Computed properties of BaPtZn3 (I4mm)

The starting structure is a calculated one from the Alexandria database (agm003152680).

We optimised the atoms and lattice with plane-wave PBEsol in our DFT code, keeping the symmetry. For comparison we relaxed it with the machine-learned potential PET-OMAD-S.

Computing times, on virtual CPUs of a shared AMD EPYC server
Method | k-points | One run
PBEsol (our DFT code) | 9×9×9 | 50 s on 1 CPU
r2SCAN (GPAW) | 9×9×9 | not given
HSE06 (our DFT code) | 9×9×9 | 95 s on 8 CPUs
HSEsol+SOC (our DFT code) | 9×9×9 | 6.3 min on 16 CPUs
PET-OMAD-S | n/a | under 1 s on 1 CPU
One run is the wall time to compute the 5-atom cell from scratch, at fixed geometry with those k-points, plus any analysis of its bands, orbitals and charges, which differs between methods.

PBEsol: This metal's shear constants change too much with the k-mesh or smearing to give. The density of states is a broadened average over interpolated bands, and can be 20% or more from the value at the Fermi level itself.

Property | PBEsol | PET-OMAD-S
Formation energy (eV/atom) | −0.389 | −0.383
Volume per atom (Å³) | 20.64 | 20.72
Bulk modulus (GPa) | 63 | 61
Density of states at E_F (states/eV per atom) | 0.48 | n/a
Highest phonon at Γ (cm⁻¹) | 172 | 164

It has no band gap in PBEsol. It has none in HSE06 or HSEsol+SOC either.

At 0 K, PBEsol finds no imaginary vibration at the zone centre.

Tetragonal, I4mm (No. 107), with a = 4.399 Å, c = 10.663 Å
Zn 2a (0, 0, 0.3791), 4b (0, 1/2, 0.2448)
Ba 2a (0, 0, 0.0017)
Pt 2a (0, 0, 0.6181)